Relaxed structures: Li2TaNbO6

In Li2TaNbO6, one Li atom in 8 (site 1 of 2) was replaced by Mg, Zn or Pb. All runs used one cell of 40 atoms, in which the atoms and the lattice relaxed.

Zn substituting for Li (site 1 of 2) in Li2TaNbO6 (R3), 1 in 8, spin-polarized, relaxed in PBE (VASP):
{"group": "R3", "cell": {"a": 10.413, "c": 13.971}, "sites": [["Li", "3a", 0, 0, 0.7808], ["Li", "9b", 0.0001, 0.4999, 0.7741], ["Li", "9b", 0.1678, 0.8322, 0.6116], ["Nb", "3a", 0, 0, 0.4933], ["Nb", "9b", 0.0043, 0.5041, 0.4944], ["O", "9b", 0.0031, 0.1875, 0.2339], ["O", "9b", 0.0032, 0.813, 0.7344], ["O", "9b", 0.0035, 0.692, 0.2342], ["O", "9b", 0.005, 0.3128, 0.7333], ["O", "9b", 0.0211, 0.1629, 0.9002], ["O", "9b", 0.0223, 0.8592, 0.3995], ["O", "9b", 0.1707, 0.1464, 0.0669], ["O", "9b", 0.1707, 0.0246, 0.567], ["Ta", "3a", 0, 0, 0.9968], ["Ta", "9b", 0.1678, 0.3384, 0.3271], ["Zn", "3a", 0, 0, 0.2741]]}

Pb substituting for Li (site 1 of 2) in Li2TaNbO6 (R3), 1 in 8, relaxed in PBE (VASP):
{"group": "R3", "cell": {"a": 10.676, "c": 13.921}, "sites": [["Li", "3a", 0, 0, 0.7806], ["Li", "9b", 0.0002, 0.4929, 0.7755], ["Li", "9b", 0.1592, 0.3348, 0.6113], ["Nb", "3a", 0, 0, 0.4926], ["Nb", "9b", 0.012, 0.5084, 0.4949], ["O", "9b", 0.004, 0.8155, 0.7348], ["O", "9b", 0.0059, 0.301, 0.7319], ["O", "9b", 0.0071, 0.226, 0.2311], ["O", "9b", 0.0245, 0.159, 0.9049], ["O", "9b", 0.0278, 0.667, 0.903], ["O", "9b", 0.0323, 0.8639, 0.3972], ["O", "9b", 0.1657, 0.0309, 0.5647], ["O", "9b", 0.1684, 0.1386, 0.0751], ["Pb", "3a", 0, 0, 0.2465], ["Ta", "3a", 0, 0, 0.9986], ["Ta", "9b", 0.171, 0.3422, 0.3276]]}
